Relaxed structures: Sb2Se3

In a sheet of Sb2Se3, every Se atom was replaced by S or Te. Each began in the structure of Sb2Se3, and the atoms and the in-plane lattice relaxed within its symmetry.

A sheet of Sb2S3, relaxed in PBE (Quantum ESPRESSO):
10
Lattice="9.3277 0 0 0 3.8578 0 0 0 19.0186" pbc="T T F"
S 8.377 2.893 6.182
Sb 0.116 0.964 7.451
S 4.047 0.964 8.12
Sb 5.967 2.893 8.505
S 7.786 0.964 9.367
S 1.542 2.893 9.652
Sb 3.361 0.964 10.514
S 5.28 2.893 10.898
Sb 9.212 2.893 11.567
S 0.95 0.964 12.837
